Relaxed structures: Fe2Co2N

Hydrostatic pressure was applied to Fe2Co2N. The atoms and the lattice relaxed at each pressure.

Fe2Co2N (P4/mmm), at 2.5 GPa, spin-polarized, relaxed in PBE (Quantum ESPRESSO):
{"group": "P4/mmm", "cell": {"a": 3.762, "c": 3.681}, "sites": [["Co", "1a", 0, 0, 0], ["Co", "1c", 0.5, 0.5, 0], ["Fe", "2e", 0, 0.5, 0.5], ["N", "1d", 0.5, 0.5, 0.5]]}

Fe2Co2N (P4/mmm), at 5 GPa, spin-polarized, relaxed in PBE (Quantum ESPRESSO):
{"group": "P4/mmm", "cell": {"a": 3.748, "c": 3.668}, "sites": [["Co", "1a", 0, 0, 0], ["Co", "1c", 0.5, 0.5, 0], ["Fe", "2e", 0, 0.5, 0.5], ["N", "1d", 0.5, 0.5, 0.5]]}

Fe2Co2N (P4/mmm), at 7.5 GPa, spin-polarized, relaxed in PBE (Quantum ESPRESSO):
{"group": "P4/mmm", "cell": {"a": 3.734, "c": 3.656}, "sites": [["Co", "1a", 0, 0, 0], ["Co", "1c", 0.5, 0.5, 0], ["Fe", "2e", 0, 0.5, 0.5], ["N", "1d", 0.5, 0.5, 0.5]]}

Fe2Co2N (P4/mmm), at 10 GPa, spin-polarized, relaxed in PBE (Quantum ESPRESSO):
{"group": "P4/mmm", "cell": {"a": 3.72, "c": 3.644}, "sites": [["Co", "1a", 0, 0, 0], ["Co", "1c", 0.5, 0.5, 0], ["Fe", "2e", 0, 0.5, 0.5], ["N", "1d", 0.5, 0.5, 0.5]]}
